Crystal record: NaLiCd2I6 (Cm)

This crystal was built from NaHgI3 (C2/m) by replacing 50% of the Na by Li in an ordered pattern, then replacing Hg by Cd.

Method
The geometry is from r2SCAN (our DFT code, 500 eV cutoff) under symmetry constraints. Single-point runs followed with the hybrid HSE06 (our DFT code). Values from PBEsol (our DFT code) follow a separate relaxation.

Computing times, on virtual CPUs of a shared Intel Xeon server
Method | k-points | One run
r2SCAN (our DFT code) | 5×3×5 | 4.9 min on 1 CPU
PBEsol (our DFT code) | 5×3×5 | 3.3 min on 1 CPU
r2SCAN+D3(BJ) (our DFT code) | 5×3×5 | 2.6 min on 2 CPUs
r2SCAN0 (VASP) | 3×2×3 | not given
HSE06 (our DFT code) | 3×2×3 | 1.8 min on 2 CPUs
One run is the wall time to compute the 10-atom cell from scratch, at fixed geometry with those k-points, plus any analysis of its bands, orbitals and charges, which differs between methods.

Spin-orbit coupling is left out of the properties listed below, though the crystal holds I. The formation energy's elemental references include the I2 molecule.

Structure
The crystal is monoclinic (Cm). Its primitive cell in POSCAR format:
NaLiCd2I6
1.0
0 4.5337 0
-1.8426 0 8.6861
9.7987 -2.2669 -0.0723
Li Na I Cd
1 1 6 2
Direct
0.1688 0.3123 0.3376
0.8363 0.6781 0.6726
0.0061 0.7571 0.0122
0.9983 0.2536 0.9965
0.3218 0.9093 0.6437
0.6705 0.1069 0.3409
0.3258 0.4223 0.6516
0.667 0.5593 0.334
0.4083 0.1985 0.8166
0.5971 0.8027 0.1942

Properties
Property | r2SCAN | HSE06 | PBEsol
Band gap (eV) | 2.81 | 3.30 | 2.23
Formation energy (eV/atom) | −1.128 | n/a | −0.994
Volume per atom (Å³) | 38.53 | n/a | 36.72
Bulk modulus (GPa) | n/a | n/a | 14
Harmonic-mean electron mass (m_e) | 0.342 | n/a | 0.287
Mean electronic permittivity | 3.78 | n/a | 4.31

In r2SCAN the gap is direct; the valence edge is mainly I p. r2SCAN0 typically makes a semiconductor's gap 0.7 eV too wide. The hybrid r2SCAN0 in the program VASP disagrees on the band gap, giving 4.27 eV.

Stability
At 0 K, r2SCAN finds a vibration that is very soft or unstable.